Relaxed structures: CdHg4Se5

Films of CdHg4Se5 with (100) faces were cut to different thicknesses. Each has the bulk's composition, and bare surfaces. Indices refer to the conventional cell of the ordered crystal (I-4m2). On the cubic axes of the simpler crystal in which Cd and Hg aren't told apart, (100) is of the type {110}. The in-plane lattice was held at the bulk's, and all atoms relaxed.

The (100) surface of CdHg4Se5 (I-4m2), 4.4 Å film, relaxed in PBE (Quantum ESPRESSO):
20
Lattice="4.4292 0 0 0 31.1685 0 0 0 15.2148" pbc="T T F"
Se 0 1.319 6.25
Se 0 7.562 6.312
Se 0 13.856 6.301
Se 0 19.999 6.288
Se 0 26.299 6.298
Cd 2.215 0.236 7.201
Hg 2.215 12.728 7.244
Hg 2.215 25.163 7.236
Hg 2.215 6.428 7.254
Hg 2.215 18.877 7.251
Hg 0 3.293 7.964
Hg 0 9.578 7.979
Cd 0 15.821 8.013
Hg 0 22.012 7.961
Hg 0 28.312 7.971
Se 2.215 4.414 8.927
Se 2.215 10.715 8.916
Se 2.215 23.146 8.902
Se 2.215 29.44 8.913
Se 2.215 16.903 8.965

The (100) surface of CdHg4Se5 (I-4m2), 6.6 Å film, relaxed in PBE (Quantum ESPRESSO):
30
Lattice="4.4292 0 0 0 31.1685 0 0 0 17.4296" pbc="T T F"
Se 0 1.51 6.319
Se 0 7.738 6.34
Se 0 20.252 6.337
Se 0 26.508 6.337
Se 0 14.027 6.37
Cd 2.215 0.241 6.925
Hg 2.215 6.45 6.959
Hg 2.215 12.742 6.987
Hg 2.215 18.967 6.953
Hg 2.215 25.223 6.958
Hg 0 2.769 8.715
Se 2.215 4.435 8.715
Hg 0 9.036 8.715
Se 2.215 10.7 8.715
Cd 0 15.353 8.715
Se 2.215 16.951 8.715
Hg 0 21.545 8.715
Se 2.215 23.209 8.715
Hg 0 27.798 8.715
Se 2.215 29.453 8.715
Hg 2.215 12.742 10.443
Cd 2.215 0.241 10.504
Hg 2.215 6.45 10.471
Hg 2.215 18.967 10.477
Hg 2.215 25.223 10.472
Se 0 1.51 11.111
Se 0 7.738 11.09
Se 0 14.027 11.06
Se 0 20.252 11.093
Se 0 26.508 11.093

The (100) surface of CdHg4Se5 (I-4m2), 8.9 Å film, relaxed in PBE (Quantum ESPRESSO):
40
Lattice="4.4292 0 0 0 31.1685 0 0 0 19.6444" pbc="T T F"
Se 0 1.411 6.259
Se 0 7.648 6.263
Se 0 13.967 6.284
Se 0 20.091 6.27
Se 0 26.386 6.32
Cd 2.215 0.29 7.137
Hg 2.215 12.786 7.103
Hg 2.215 18.909 7.149
Hg 2.215 6.469 7.151
Hg 2.215 25.186 7.183
Hg 0 9.396 8.22
Hg 0 21.84 8.23
Hg 0 3.123 8.27
Cd 0 15.532 8.421
Hg 0 28.051 8.353
Se 2.215 10.796 8.849
Se 2.215 4.522 8.903
Se 2.215 16.97 8.914
Se 2.215 23.221 8.915
Se 2.215 29.506 8.898
Se 0 1.386 10.73
Se 0 7.637 10.729
Se 0 13.922 10.746
Se 0 20.106 10.741
Se 0 26.38 10.795
Cd 2.215 31.117 11.223
Hg 2.215 12.466 11.292
Hg 2.215 6.256 11.414
Hg 2.215 18.708 11.374
Hg 2.215 24.981 11.425
Hg 0 3.325 12.495
Hg 0 9.602 12.462
Cd 0 15.874 12.508
Hg 0 22.054 12.493
Hg 0 28.37 12.542
Se 2.215 10.801 13.325
Se 2.215 4.507 13.374
Se 2.215 16.995 13.385
Se 2.215 23.232 13.381
Se 2.215 29.551 13.36
